Relaxed structures: AlP

Shear strain was applied to AlP between [11-20] and [0001]. The strain is the decrease of the right angle between them, in hundredths of a radian. Only the atoms relaxed in the strained cells.

AlP (P63mc), +1.12% shear strain between [11-20] and [0001], relaxed in PBEsol (VASP):
{"group": "Cc", "cell": {"a": 3.862, "b": 6.688, "c": 6.34, "beta": 90.64}, "sites": [["Al", "4a", 0.0008, 0.3333, 0.5001], ["P", "4a", 0.4992, 0.1666, 0.3749]]}

AlP (P63mc), +1.12% shear strain between [11-20] and [0001], relaxed in AM05 (Quantum ESPRESSO):
{"group": "Cc", "cell": {"a": 3.866, "b": 6.696, "c": 6.343, "beta": 90.64}, "sites": [["Al", "4a", 0.0008, 0.3333, 0.5], ["P", "4a", 0.4992, 0.1666, 0.375]]}

AlP (P63mc), +2.25% shear strain between [11-20] and [0001], relaxed in PBEsol (VASP):
{"group": "Cc", "cell": {"a": 3.862, "b": 6.688, "c": 6.34, "beta": 91.29}, "sites": [["Al", "4a", 0.0016, 0.3332, 0.5001], ["P", "4a", 0.4984, 0.1665, 0.3749]]}

AlP (P63mc), +2.25% shear strain between [11-20] and [0001], relaxed in AM05 (Quantum ESPRESSO):
{"group": "Cc", "cell": {"a": 3.866, "b": 6.696, "c": 6.343, "beta": 91.29}, "sites": [["Al", "4a", 0.0016, 0.3332, 0.5], ["P", "4a", 0.4984, 0.1665, 0.375]]}

AlP (P63mc), +3.38% shear strain between [11-20] and [0001], relaxed in PBEsol (VASP):
{"group": "Cc", "cell": {"a": 3.862, "b": 6.688, "c": 6.341, "beta": 91.94}, "sites": [["Al", "4a", 0.0024, 0.3331, 0.5001], ["P", "4a", 0.4976, 0.1664, 0.3749]]}

AlP (P63mc), +3.38% shear strain between [11-20] and [0001], relaxed in AM05 (Quantum ESPRESSO):
{"group": "Cc", "cell": {"a": 3.866, "b": 6.696, "c": 6.344, "beta": 91.94}, "sites": [["Al", "4a", 0.0024, 0.3331, 0.5001], ["P", "4a", 0.4976, 0.1664, 0.3749]]}
